Relaxed structures: TiFe

In TiFe, a fraction x of the Ti atoms was replaced by V. Every composition used one cell of 6 atoms with 3 of these sites, and the atoms and the lattice relaxed.

TiFe (R-3m), relaxed in PBEsol (VASP):
{"group": "R-3m", "cell": {"a": 4.12, "c": 5.049}, "sites": [["Fe", "3b", 0, 0, 0.5], ["Ti", "3a", 0, 0, 0]]}

VFe (R-3m), spin-polarized, relaxed in PBEsol (VASP):
{"group": "R-3m", "cell": {"a": 4.015, "c": 4.915}, "sites": [["Fe", "3b", 0, 0, 0.5], ["V", "3a", 0, 0, 0]]}
